AgLa2C3O9F (P-6m2)

This crystal was modelled from NaLa2C3O9F (P-6m2) by replacing Na by Ag.

Method
The geometry is from r2SCAN (our DFT code, 500 eV cutoff) under symmetry constraints. Single-point runs followed with the hybrid HSE06 (our DFT code). Values from PBEsol (our DFT code) follow a separate relaxation.

Computing times, on virtual CPUs of a shared AMD EPYC server
Method | k-points | One run
r2SCAN (our DFT code) | 5×5×3 | 29 s on 1 CPU
PBEsol (our DFT code) | 5×5×3 | 15 s on 1 CPU
r2SCAN+D3(BJ) (our DFT code) | 5×5×3 | 18 s on 1 CPU
HSE06 (our DFT code) | 3×3×2 | 54 s on 1 CPU
HISS (our DFT code) | 3×3×2 | 67 s on 1 CPU
HSE06+BSE (VASP) | 5×5×3 | not given
One run is the wall time to compute the 16-atom cell from scratch, at fixed geometry with those k-points, plus any analysis of its bands, orbitals and charges, which differs between methods. The time of a method with +BSE in its name includes its semilocal bands and screening, but not the run whose gap it borrows.

The formation energy's elemental references include diamond-cubic C.

Structure
The crystal is hexagonal (P-6m2). Its primitive cell in extended XYZ format, in Å:
16
Lattice="5.1194 0 0 -2.5597 4.4336 0 0 0 8.7484" pbc="T T T"
C 0 0 4.374
C 2.56 1.478 1.781
C 2.56 1.478 6.967
O -1.445 3.79 4.374
O 1.445 3.79 4.374
O 0 1.288 4.374
O 3.671 0.836 1.808
O 1.448 0.836 6.94
O 2.56 2.761 1.808
O 3.671 0.836 6.94
O 1.448 0.836 1.808
O 2.56 2.761 6.94
F 0 2.956 0
Ag 0 0 0
La 0 2.956 2.424
La 0 2.956 6.325

Stability
At 0 K, r2SCAN finds no imaginary vibration at the zone centre.

Properties
Band gap (eV): r2SCAN gives 3.56, HSE06 gives 4.87, PBEsol gives 2.82
Formation energy (eV/atom): r2SCAN gives −2.346, PBEsol gives −2.203
Volume per atom (Å³): r2SCAN gives 12.41, PBEsol gives 12.16
Mean static permittivity: r2SCAN gives 10.8, PBEsol gives 11.7
Bulk modulus (GPa): PBEsol gives 104

In r2SCAN the gap is direct; the valence edge is mainly O p; the conduction edge is mainly Ag s and C p.